Relaxed structures: CsHS

In CsHS, one S atom in 8 was replaced by Cl, Sb or Bi. All runs used one cell of 24 atoms, in which the atoms and the lattice relaxed.

CsHS (I4/m), relaxed in r2SCAN (VASP):
{"group": "I4/m", "cell": {"a": 8.298, "c": 9.173}, "sites": [["Cs", "4d", 0, 0.5, 0.25], ["Cs", "4e", 0, 0, 0.2322], ["H", "8h", 0.0865, 0.7596, 0.5], ["S", "8h", 0.2408, 0.2493, 0.5]]}

CsHS (I4/m), relaxed in PBEsol (GPAW):
{"group": "I4/m", "cell": {"a": 8.058, "c": 9.044}, "sites": [["Cs", "4d", 0, 0.5, 0.25], ["Cs", "4e", 0, 0, 0.2267], ["H", "8h", 0.0717, 0.7642, 0.5], ["S", "8h", 0.2355, 0.2431, 0.5]]}

Cl substituting for S in CsHS (I4/m), 1 in 8, relaxed in r2SCAN (VASP):
24
Lattice="0.0276 8.2106 0 8.5272 0.0282 0 0 0 -9.0455" pbc="T T T"
Cs 0.09 8.207 -6.913
Cs 4.295 0.018 -6.811
Cs 0.093 4.016 -6.691
Cs 4.332 4.157 -6.656
H 6.373 0.729 -4.523
H 8.09 1.91 -4.523
Cl 2.469 2.056 -4.523
S 6.294 2.08 -4.523
S 2.131 6.195 -4.523
S 6.466 6.285 -4.523
H 7.815 6.304 -4.523
H 2.13 7.541 -4.523
Cs 0.093 4.016 -2.354
Cs 4.332 4.157 -2.389
Cs 4.295 0.018 -2.235
Cs 0.09 8.207 -2.132
S 2.193 2.116 0
S 6.387 2.081 0
H 3.542 2.164 0
H 6.427 3.433 0
H 2.232 4.802 0
H 5.169 6.091 0
S 6.518 6.102 0
S 2.274 6.152 0

Cl substituting for S in CsHS (I4/m), 1 in 8, relaxed in PBEsol (GPAW):
24
Lattice="0.0041 8.04 0 8.1178 0.0046 0 0 0 -8.8945" pbc="T T T"
Cs 0.074 8.033 -6.861
Cs 0.069 4.025 -6.663
Cs 4.121 8.031 -6.681
Cs 4.131 4.039 -6.47
H 6.206 0.483 -4.447
Cl 2.024 1.93 -4.447
H 7.551 1.918 -4.447
S 6.122 1.968 -4.447
S 1.964 6.067 -4.447
S 6.164 6.181 -4.447
H 7.545 6.18 -4.447
H 1.983 7.437 -4.447
Cs 4.131 4.039 -2.424
Cs 0.069 4.025 -2.231
Cs 4.121 8.031 -2.213
Cs 0.074 8.033 -2.033
S 6.046 2.049 0
S 2.135 2.113 0
H 3.516 2.118 0
H 6.058 3.432 0
H 2.185 4.617 0
H 4.747 5.935 0
S 6.13 5.925 0
S 2.19 6.001 0

Sb substituting for S in CsHS (I4/m), 1 in 8, spin-polarized, relaxed in r2SCAN (VASP):
24
Lattice="-0.0352 8.4384 0 8.5179 -0.0354 0 0 0 -9.2089" pbc="T T T"
Cs -0.033 8.377 -7.091
Cs 4.331 8.369 -6.966
Cs 8.439 4.193 -6.906
Cs 4.314 4.312 -6.826
H 6.412 0.841 -4.604
H 0.457 1.982 -4.604
Sb 2.196 2.028 -4.604
S 6.19 2.172 -4.604
S 2.056 6.235 -4.604
S 6.425 6.429 -4.604
H 7.775 6.378 -4.604
H 2.075 7.602 -4.604
Cs 4.314 4.312 -2.383
Cs 8.439 4.193 -2.303
Cs 4.331 8.369 -2.243
Cs -0.033 8.377 -2.118
S 6.337 2.047 0
S 2.11 2.174 0
H 3.459 2.169 0
H 6.329 3.395 0
H 2.163 4.974 0
H 5.047 6.24 0
S 6.396 6.221 0
S 2.195 6.323 0

Sb substituting for S in CsHS (I4/m), 1 in 8, spin-polarized, relaxed in PBEsol (GPAW):
24
Lattice="-0.015 8.1768 0 8.2687 -0.0149 0 0 0 -9.0746" pbc="T T T"
Cs 8.249 8.115 -7.018
Cs 4.213 8.12 -6.868
Cs 8.206 4.087 -6.814
Cs 4.208 4.186 -6.67
H 6.235 0.679 -4.537
H 0.354 1.939 -4.537
Sb 2.106 1.954 -4.537
S 6.043 2.041 -4.537
S 1.953 6.071 -4.537
H 7.692 6.224 -4.537
S 6.312 6.279 -4.537
H 1.995 7.473 -4.537
Cs 4.208 4.186 -2.405
Cs 8.206 4.087 -2.26
Cs 4.213 8.12 -2.207
Cs 8.249 8.115 -2.056
H 3.484 2.147 0
S 6.1 2.054 0
S 2.107 2.15 0
H 6.109 3.429 0
H 2.162 4.701 0
H 4.79 6.018 0
S 6.167 6.01 0
S 2.191 6.079 0

Bi substituting for S in CsHS (I4/m), 1 in 8, spin-polarized, relaxed in r2SCAN (VASP):
24
Lattice="-0.0673 8.4716 0 8.532 -0.0664 0 0 0 -9.2472" pbc="T T T"
Cs -0.043 8.387 -7.134
Cs 4.333 8.384 -7.012
Cs 8.416 4.157 -6.916
Cs 4.299 4.35 -6.88
H 6.405 0.893 -4.624
H 0.412 1.941 -4.624
Bi 2.236 2.022 -4.624
S 6.076 2.201 -4.624
S 2.045 6.226 -4.624
H 7.766 6.382 -4.624
S 6.417 6.467 -4.624
H 2.068 7.597 -4.624
Cs 4.299 4.35 -2.367
Cs 8.416 4.157 -2.332
Cs 4.333 8.384 -2.235
Cs -0.043 8.387 -2.114
S 6.362 2.016 0
S 2.111 2.177 0
H 3.461 2.162 0
H 6.334 3.364 0
H 2.126 4.99 0
S 6.394 6.211 0
S 2.176 6.34 0
H 5.046 6.259 0

Bi substituting for S in CsHS (I4/m), 1 in 8, spin-polarized, relaxed in PBEsol (GPAW):
24
Lattice="-0.0231 8.1412 0 8.3012 -0.0211 0 0 0 -9.1483" pbc="T T T"
Cs -0.016 8.087 -7.084
Cs 4.244 8.083 -6.95
Cs 8.216 4.053 -6.869
Cs 4.231 4.184 -6.756
H 6.221 0.694 -4.574
H 0.311 1.914 -4.574
Bi 2.152 1.954 -4.574
S 5.977 2.047 -4.574
S 1.973 6.007 -4.574
H 7.716 6.193 -4.574
S 6.338 6.261 -4.574
H 2.024 7.417 -4.574
Cs 4.231 4.184 -2.393
Cs 8.216 4.053 -2.28
Cs 4.244 8.083 -2.198
Cs -0.016 8.087 -2.064
S 6.137 2.034 0
S 2.108 2.139 0
H 3.483 2.136 0
H 6.142 3.409 0
H 2.155 4.676 0
H 4.816 5.994 0
S 6.193 5.982 0
S 2.194 6.055 0
